Relaxed structures: Sc4Pt2CuZn

In Sc4Pt2CuZn, a fraction x of the Zn atoms was replaced by Cd. Every composition used one cell of 16 atoms with 2 of these sites, and the atoms and the lattice relaxed.

Sc4Pt2CuZn (C2/m), relaxed in r2SCAN:
{"group": "C2/m", "cell": {"a": 8.024, "b": 4.641, "c": 8.019, "beta": 109.24}, "sites": [["Cu", "2a", 0, 0, 0], ["Pt", "4i", 0.2487, 0, 0.746], ["Sc", "4i", 0.1231, 0, 0.369], ["Sc", "4i", 0.1269, 0.5, 0.8805], ["Zn", "2d", 0, 0.5, 0.5]]}

Sc4Pt2CuZn (C2/m), relaxed in PBEsol:
{"group": "C2/m", "cell": {"a": 7.966, "b": 4.603, "c": 7.96, "beta": 109.27}, "sites": [["Cu", "2a", 0, 0, 0], ["Pt", "4i", 0.2486, 0, 0.7456], ["Sc", "4i", 0.1231, 0, 0.3689], ["Sc", "4i", 0.127, 0.5, 0.8806], ["Zn", "2d", 0, 0.5, 0.5]]}

Sc4Pt2CuZn (C2/m), relaxed in r2SCAN+SOC:
{"group": "C2/m", "cell": {"a": 8.019, "b": 4.635, "c": 8.016, "beta": 109.31}, "sites": [["Cu", "2a", 0, 0, 0], ["Pt", "4i", 0.2488, 0, 0.7462], ["Sc", "4i", 0.1231, 0, 0.3691], ["Sc", "4i", 0.1269, 0.5, 0.8804], ["Zn", "2d", 0, 0.5, 0.5]]}

Sc4Pt2CuZn (C2/m), relaxed in HSE06:
{"group": "C2/m", "cell": {"a": 8.047, "b": 4.655, "c": 8.045, "beta": 109.2}, "sites": [["Cu", "2a", 0, 0, 0], ["Pt", "4i", 0.2488, 0, 0.7462], ["Sc", "4i", 0.1231, 0, 0.3692], ["Sc", "4i", 0.1269, 0.5, 0.8803], ["Zn", "2d", 0, 0.5, 0.5]]}

Sc8Pt4Cu2ZnCd (P2/m), relaxed in PBEsol:
{"group": "P2/m", "cell": {"a": 8.01, "b": 4.632, "c": 8.022, "beta": 109.34}, "sites": [["Cd", "1e", 0.5, 0.5, 0], ["Cu", "1a", 0, 0, 0], ["Cu", "1f", 0, 0.5, 0.5], ["Pt", "2m", 0.2563, 0, 0.7525], ["Pt", "2n", 0.2561, 0.5, 0.2515], ["Sc", "2m", 0.1178, 0, 0.3746], ["Sc", "2m", 0.3629, 0, 0.1273], ["Sc", "2n", 0.1118, 0.5, 0.8687], ["Sc", "2n", 0.3648, 0.5, 0.616], ["Zn", "1g", 0.5, 0, 0.5]]}

Sc8Pt4Cu2ZnCd (P2/m), relaxed in r2SCAN+SOC:
{"group": "P2/m", "cell": {"a": 8.07, "b": 4.663, "c": 8.078, "beta": 109.38}, "sites": [["Cd", "1e", 0.5, 0.5, 0], ["Cu", "1a", 0, 0, 0], ["Cu", "1f", 0, 0.5, 0.5], ["Pt", "2m", 0.2553, 0, 0.7521], ["Pt", "2n", 0.2552, 0.5, 0.2512], ["Sc", "2m", 0.1181, 0, 0.3747], ["Sc", "2m", 0.3631, 0, 0.1274], ["Sc", "2n", 0.112, 0.5, 0.8687], ["Sc", "2n", 0.3649, 0.5, 0.6159], ["Zn", "1g", 0.5, 0, 0.5]]}

Sc8Pt4Cu2ZnCd (P2/m), relaxed in HSE06:
{"group": "P2/m", "cell": {"a": 8.098, "b": 4.682, "c": 8.102, "beta": 109.28}, "sites": [["Cd", "1e", 0.5, 0.5, 0], ["Cu", "1a", 0, 0, 0], ["Cu", "1f", 0, 0.5, 0.5], ["Pt", "2m", 0.2551, 0, 0.752], ["Pt", "2n", 0.2548, 0.5, 0.2515], ["Sc", "2m", 0.1185, 0, 0.3746], ["Sc", "2m", 0.3635, 0, 0.1273], ["Sc", "2n", 0.1126, 0.5, 0.869], ["Sc", "2n", 0.3653, 0.5, 0.6162], ["Zn", "1g", 0.5, 0, 0.5]]}

Sc4Pt2CuCd (C2/m), relaxed in r2SCAN:
{"group": "C2/m", "cell": {"a": 8.13, "b": 4.701, "c": 8.121, "beta": 109.24}, "sites": [["Cd", "2d", 0, 0.5, 0.5], ["Cu", "2a", 0, 0, 0], ["Pt", "4i", 0.2476, 0, 0.7424], ["Sc", "4i", 0.1192, 0, 0.3578], ["Sc", "4i", 0.1301, 0.5, 0.89]]}

Sc4Pt2CuCd (C2/m), relaxed in PBEsol:
{"group": "C2/m", "cell": {"a": 8.068, "b": 4.664, "c": 8.055, "beta": 109.26}, "sites": [["Cd", "2d", 0, 0.5, 0.5], ["Cu", "2a", 0, 0, 0], ["Pt", "4i", 0.2475, 0, 0.7418], ["Sc", "4i", 0.1194, 0, 0.3581], ["Sc", "4i", 0.13, 0.5, 0.8899]]}

Sc4Pt2CuCd (C2/m), relaxed in r2SCAN+SOC:
{"group": "C2/m", "cell": {"a": 8.123, "b": 4.696, "c": 8.118, "beta": 109.29}, "sites": [["Cd", "2d", 0, 0.5, 0.5], ["Cu", "2a", 0, 0, 0], ["Pt", "4i", 0.2479, 0, 0.7431], ["Sc", "4i", 0.1194, 0, 0.3582], ["Sc", "4i", 0.13, 0.5, 0.8896]]}

Sc4Pt2CuCd (C2/m), relaxed in HSE06:
{"group": "C2/m", "cell": {"a": 8.148, "b": 4.713, "c": 8.145, "beta": 109.22}, "sites": [["Cd", "2d", 0, 0.5, 0.5], ["Cu", "2a", 0, 0, 0], ["Pt", "4i", 0.2477, 0, 0.7435], ["Sc", "4i", 0.1196, 0, 0.3589], ["Sc", "4i", 0.1297, 0.5, 0.8888]]}
